Relaxed structures: Ge11Si

In Ge11Si, one Ge atom in 22 (site 7 of 11) was replaced by P, As or Sb. All runs used one cell of 24 atoms, in which the atoms and the lattice relaxed.

P substituting for Ge (site 7 of 11) in Ge11Si (P1), 1 in 22, relaxed in PBE:
24
Lattice="-2.3594 -4.0794 6.6243 2.3575 -4.0812 -6.626 10.51 -2.0378 -0.0366" pbc="T T T"
Ge 11.677 -8.149 -3.332
Ge 8.208 -6.122 -3.322
Ge 4.704 -4.094 -3.329
Ge 1.184 -2.047 -3.282
P 10.522 -6.119 -2.536
Ge 7.047 -4.075 -2.49
Ge 3.515 -6.095 -2.445
Ge 3.554 -2.064 -2.436
Ge 10.51 -6.118 -0.065
Ge 0.017 -8.161 0
Ge 6.973 -8.158 -0.029
Si 3.498 -6.123 -0.013
Ge 6.979 -4.081 -0.019
Si 3.516 -2.038 0.006
Ge 2.384 -8.162 0.792
Ge 9.329 -8.181 0.781
Ge 5.794 -6.12 0.784
Ge 2.382 -4.079 0.767
Ge 9.331 -4.054 0.779
Ge 5.825 -2.038 0.801
Ge 5.793 -6.116 3.268
Ge 2.274 -4.066 3.282
Ge 8.121 -6.114 4.113
Ge 4.65 -4.083 4.116

As substituting for Ge (site 7 of 11) in Ge11Si (P1), 1 in 22, relaxed in PBE:
24
Lattice="-2.3684 -4.0945 6.6466 2.3672 -4.0952 -6.6475 10.5538 -2.0459 -0.0359" pbc="T T T"
Ge 8.163 -6.142 -3.362
Ge 4.709 -4.101 -3.34
Ge 3.55 -6.13 -2.453
As 10.565 -6.14 -2.544
Ge 7.055 -4.08 -2.499
Ge 3.568 -2.058 -2.451
Ge 0.021 -8.19 0.004
Ge 7.004 -8.185 -0.022
Si 3.512 -6.146 -0.012
Ge 0.006 -4.095 0.039
Ge 7.007 -4.098 -0.017
Si 3.52 -2.045 -0.006
Ge 2.396 -8.191 0.795
Ge 9.369 -8.209 0.786
Ge 5.816 -6.142 0.786
Ge 2.404 -4.094 0.787
Ge 9.37 -4.072 0.784
Ge 5.834 -2.046 0.785
Ge -1.15 -6.095 3.33
Ge 5.823 -6.142 3.277
Ge 2.31 -4.087 3.306
Ge -1.157 -2.092 3.323
Ge 8.158 -6.139 4.129
Ge 4.674 -4.108 4.139

Sb substituting for Ge (site 7 of 11) in Ge11Si (P1), 1 in 22, relaxed in PBE:
24
Lattice="-2.3834 -4.1205 6.6866 2.3841 -4.1223 -6.6875 10.629 -2.0616 -0.0349" pbc="T T T"
Ge 2.414 -4.122 -6.678
Ge 8.093 -6.181 -3.435
Ge 4.721 -4.116 -3.359
Sb 10.626 -6.183 -2.557
Ge 3.61 -6.189 -2.463
Ge 7.073 -4.091 -2.515
Ge 3.591 -2.055 -2.471
Ge 7.057 -8.234 -0.011
Si 3.54 -6.188 -0.008
Ge 7.055 -4.13 -0.014
Si 3.531 -2.056 -0.018
Ge 0.021 -4.121 0.148
Ge 9.439 -8.263 0.785
Ge 2.417 -8.243 0.802
Ge 5.856 -6.182 0.789
Ge 2.445 -4.122 0.819
Ge 9.44 -4.102 0.788
Ge 5.854 -2.061 0.753
Ge 5.873 -6.184 3.295
Ge -1.114 -6.059 3.308
Ge 2.364 -4.127 3.344
Ge -1.105 -2.183 3.313
Ge 8.222 -6.183 4.156
Ge 4.711 -4.152 4.178
